Relaxed structures: Cd2HgS2Se

One point defect at a time was put into Cd2HgS2Se: S vacancy (next to 4 Cd); Hg-on-Cd antisite (next to 4 S); H interstitial. The perfect cell has 24 atoms. Its lattice was held, and the atoms relaxed.

A neutral S vacancy (next to 4 Cd) in Cd2HgS2Se (P3m1), 24-atom cell, relaxed in PBE (VASP):
23
Lattice="8.5561 0 0 -4.278 7.4098 0 0 0 10.4664" pbc="T T T"
Hg 4.304 0.102 0.054
Hg 2.241 3.676 0.054
Hg 6.343 3.662 0.134
S 0.023 2.47 0.931
S -2.127 6.194 0.932
S 2.168 6.191 0.87
S 4.234 2.443 1.192
Cd -0.37 2.629 3.407
Cd -2.184 5.778 3.409
Cd 2.19 6.202 3.438
Cd 3.844 2.216 3.866
S 6.351 1.208 4.367
S 4.224 4.893 4.366
S 0.028 4.954 4.386
Cd 2.397 1.379 6.217
Cd 6.521 1.178 6.961
Cd 4.282 5.055 6.96
Cd 0.034 4.956 7.05
Se 0.291 0.165 7.716
Se 4.266 0.077 7.831
Se 2.202 3.649 7.83
Se 6.403 3.695 7.907
Hg 0.01 0.005 10.418

A neutral Hg-on-Cd antisite (next to 4 S) in Cd2HgS2Se (P3m1), 24-atom cell, relaxed in PBE (VASP):
{"group": "P3m1", "cell": {"a": 8.556, "c": 10.466}, "sites": [["Cd", "1c", "2/3", "1/3", 0.6563], ["Cd", "3d", 0.1668, 0.3337, 0.6573], ["Cd", "3d", 0.5003, 0.0006, 0.3344], ["Hg", "1a", 0, 0, 0.3349], ["Hg", "1b", "1/3", "2/3", 0.0093], ["Hg", "3d", 0.3339, 0.1669, 0.008], ["S", "1a", 0, 0, 0.0868], ["S", "1c", "2/3", "1/3", 0.411], ["S", "3d", 0.1681, 0.3361, 0.4121], ["S", "3d", 0.5001, 0.0003, 0.0887], ["Se", "1b", "1/3", "2/3", 0.751], ["Se", "3d", 0.3335, 0.1668, 0.7497]]}

A neutral H interstitial in Cd2HgS2Se (P3m1), 24-atom cell, relaxed in PBE (VASP):
25
Lattice="8.5561 0 0 -4.278 7.4098 0 0 0 10.4664" pbc="T T T"
Hg -2.008 3.829 0.025
Hg -0.022 7.269 0.025
Hg 0.005 0.02 0.058
H 3.484 2.952 0.668
S -2.159 6.21 0.948
S -0.016 2.446 0.972
S 2.171 6.235 0.972
S 4.605 2.304 1.081
Cd 0.008 2.5 3.538
Cd -2.136 6.196 3.506
Cd 2.137 6.188 3.538
Cd 4.302 2.479 3.675
S 2.143 1.248 4.295
S 6.451 1.239 4.341
S -0.007 4.967 4.277
S 4.288 4.965 4.295
Cd -0.017 4.973 6.817
Cd 2.124 1.217 6.851
Cd 6.429 1.251 6.891
Cd 4.306 4.996 6.851
Se 2.147 3.723 7.731
Se 0.002 0.022 7.846
Se 4.277 0.02 7.825
Se -2.137 3.73 7.825
Hg 1.594 4.043 10.292
